Relaxed structures: Sc2O3

A uniaxial stress strained Sc2O3 along [0001]. Positive strain is tensile. The atoms and the rest of the lattice relaxed, so that the only stress is the imposed one.

Sc2O3 (R-3c), relaxed in PBEsol (VASP):
{"group": "R-3c", "cell": {"a": 5.322, "c": 14.153}, "sites": [["O", "18e", 0, 0.2986, 0.75], ["Sc", "12c", 0, 0, 0.1438]]}

Sc2O3 (R-3c), -2% uniaxial strain along [0001], relaxed in PBEsol (VASP):
{"group": "R-3c", "cell": {"a": 5.348, "c": 13.874}, "sites": [["O", "18e", 0, 0.2976, 0.25], ["Sc", "12c", 0, 0, 0.1428]]}

Sc2O3 (R-3c), -1% uniaxial strain along [0001], relaxed in PBEsol (VASP):
{"group": "R-3c", "cell": {"a": 5.335, "c": 14.016}, "sites": [["O", "18e", 0, 0.2981, 0.25], ["Sc", "12c", 0, 0, 0.1433]]}

Sc2O3 (R-3c), +1% uniaxial strain along [0001], relaxed in PBEsol (VASP):
{"group": "R-3c", "cell": {"a": 5.309, "c": 14.299}, "sites": [["O", "18e", 0, 0.2991, 0.75], ["Sc", "12c", 0, 0, 0.1443]]}

Sc2O3 (R-3c), +2% uniaxial strain along [0001], relaxed in PBEsol (VASP):
{"group": "R-3c", "cell": {"a": 5.296, "c": 14.44}, "sites": [["O", "18e", 0, 0.2996, 0.25], ["Sc", "12c", 0, 0, 0.1448]]}

Sc2O3 (R-3c), +2% uniaxial strain along [0001], other dimensions held, relaxed in PBEsol (VASP):
{"group": "R-3c", "cell": {"a": 5.321, "c": 14.44}, "sites": [["O", "18e", 0, 0.2994, 0.75], ["Sc", "12c", 0, 0, 0.1447]]}
